Relaxed structures: NbW

The crystal structure of NbW was changed from Cmmm to Cmme, Fd-3m or CsCl type. The composition was held, and the atoms and the lattice relaxed within each structure's symmetry.

NbW (Cmmm), relaxed in AM05 (VASP):
{"group": "Cmmm", "cell": {"a": 3.201, "b": 4.509, "c": 4.539}, "sites": [["Nb", "2a", 0, 0, 0], ["W", "2c", 0, 0.5, 0.5]]}

NbW (Cmmm), relaxed in r2SCAN+D3(BJ) (our DFT code):
{"group": "Cmmm", "cell": {"a": 3.214, "b": 4.519, "c": 4.554}, "sites": [["Nb", "2a", 0, 0, 0], ["W", "2c", 0, 0.5, 0.5]]}

NbW (Cmme), relaxed in r2SCAN+D3(BJ) (our DFT code):
{"group": "Cmme", "cell": {"a": 3.204, "b": 4.533, "c": 9.136}, "sites": [["Nb", "4g", 0, 0.25, 0.8682], ["W", "4g", 0, 0.25, 0.3814]]}

NbW (Cmme), relaxed in rMS-RPBEl (VASP):
{"group": "Cmme", "cell": {"a": 3.211, "b": 4.546, "c": 9.148}, "sites": [["Nb", "4g", 0, 0.25, 0.868], ["W", "4g", 0, 0.25, 0.3813]]}

NbW (Fd-3m), relaxed in r2SCAN+D3(BJ) (our DFT code):
{"group": "Fd-3m", "origin": 2, "cell": {"a": 6.418}, "sites": [["Nb", "8a", 0.125, 0.125, 0.125], ["W", "8b", 0.125, 0.125, 0.625]]}

NbW (Fd-3m), relaxed in rMS-RPBEl (VASP):
{"group": "Fd-3m", "origin": 2, "cell": {"a": 6.431}, "sites": [["Nb", "8a", 0.125, 0.125, 0.125], ["W", "8b", 0.125, 0.125, 0.625]]}

NbW (Pm-3m), relaxed in r2SCAN (our DFT code):
{"group": "Pm-3m", "cell": {"a": 3.229}, "sites": [["Nb", "1a", 0, 0, 0], ["W", "1b", 0.5, 0.5, 0.5]]}

NbW (Pm-3m), relaxed in AM05 (VASP):
{"group": "Pm-3m", "cell": {"a": 3.204}, "sites": [["Nb", "1a", 0, 0, 0], ["W", "1b", 0.5, 0.5, 0.5]]}

NbW (Pm-3m), relaxed in r2SCAN+D3(BJ) (our DFT code):
{"group": "Pm-3m", "cell": {"a": 3.214}, "sites": [["Nb", "1a", 0, 0, 0], ["W", "1b", 0.5, 0.5, 0.5]]}

NbW (Pm-3m), relaxed in rMS-RPBEl (VASP):
{"group": "Pm-3m", "cell": {"a": 3.22}, "sites": [["Nb", "1a", 0, 0, 0], ["W", "1b", 0.5, 0.5, 0.5]]}
